Relaxed structures: VCdI4

Sheets with different numbers of (100) layers were taken from layered VCdI4, stacked as in the bulk. Indices refer to the conventional cell of the ordered crystal (C2/m). On the hexagonal axes of the simpler crystal in which V and Cd aren't told apart, (100) is of the type {0001}. Each sheet stands free in vacuum, and its atoms and in-plane lattice relaxed.

VCdI4 (C2/m), spin-polarized, relaxed in HSE06+D3 (VASP):
{"group": "C2/m", "cell": {"a": 15.712, "b": 4.182, "c": 7.285, "beta": 117.49}, "sites": [["Cd", "2a", 0, 0, 0], ["I", "4i", 0.1162, 0, 0.7702], ["I", "4i", 0.1196, 0.5, 0.2993], ["V", "2d", 0, 0.5, 0.5]]}

VCdI4 (C2/m), spin-polarized, relaxed in rVV10 (our DFT code):
{"group": "C2/m", "cell": {"a": 15.191, "b": 4.21, "c": 7.39, "beta": 118.76}, "sites": [["Cd", "2a", 0, 0, 0], ["I", "4i", 0.1226, 0, 0.773], ["I", "4i", 0.1258, 0.5, 0.3098], ["V", "2d", 0, 0.5, 0.5]]}

A sheet of VCdI4 (C2/m), 1 layer, spin-polarized, relaxed in HSE06+D3 (VASP):
6
Lattice="4.1835 0 0 0 7.2808 0 0 0 16.35" pbc="T T F"
I 2.092 5.968 6.494
I 0 2.513 6.553
Cd 0 0 8.175
V 2.092 3.64 8.175
I 0 4.768 9.797
I 2.092 1.313 9.856

A sheet of VCdI4 (C2/m), 1 layer, spin-polarized, relaxed in rVV10 (our DFT code):
6
Lattice="4.2001 0 0 0 7.3632 0 0 0 16.35" pbc="T T F"
I 0 2.558 6.549
I 2.1 5.994 6.471
Cd 0 0 8.175
V 2.1 3.682 8.175
I 0 4.806 9.801
I 2.1 1.369 9.879

A sheet of VCdI4 (C2/m), 1 layer, spin-polarized, relaxed in r2SCAN+D3(BJ) (our DFT code):
6
Lattice="4.1667 0 0 0 7.2643 0 0 0 16.35" pbc="T T F"
I 2.083 5.949 6.489
I 0 2.505 6.552
Cd 0 0 8.175
V 2.083 3.632 8.175
I 0 4.759 9.798
I 2.083 1.315 9.861

A sheet of VCdI4 (C2/m), 2 layers, spin-polarized, relaxed in HSE06+D3 (VASP):
12
Lattice="4.1836 0 0 0 7.2854 0 0 0 23.0091" pbc="T T F"
I 2.092 5.975 6.343
I 0 2.524 6.402
Cd 0 0.004 8.02
V 2.092 3.649 8.024
I 0 4.776 9.643
I 2.092 1.317 9.689
I 0 2.365 13.32
I 2.092 6.191 13.366
V 0 0.033 14.985
Cd 2.092 3.678 14.989
I 2.092 1.158 16.607
I 0 4.993 16.666

A sheet of VCdI4 (C2/m), 2 layers, spin-polarized, relaxed in rVV10 (our DFT code):
12
Lattice="4.2041 0 0 0 7.3743 0 0 0 23.0091" pbc="T T F"
I 0 2.569 6.541
I 2.102 5.995 6.46
V 2.102 3.686 8.171
Cd 0 7.368 8.151
I 2.102 1.359 9.842
I 0 4.815 9.8
I 0 2.368 13.167
I 2.102 6.287 13.209
V 0 0.04 14.838
Cd 2.102 3.734 14.858
I 2.102 1.158 16.468
I 0 5.106 16.55

A sheet of VCdI4 (C2/m), 2 layers, spin-polarized, relaxed in r2SCAN+D3(BJ) (our DFT code):
12
Lattice="4.165 0 0 0 7.2657 0 0 0 23.0091" pbc="T T F"
I 2.082 5.945 6.407
I 0 2.508 6.471
V 2.082 3.631 8.096
Cd 0 7.261 8.088
I 0 4.759 9.72
I 2.082 1.309 9.764
I 0 2.363 13.245
I 2.082 6.179 13.289
V 0 0.041 14.913
Cd 2.082 3.677 14.921
I 2.082 1.164 16.538
I 0 4.993 16.602
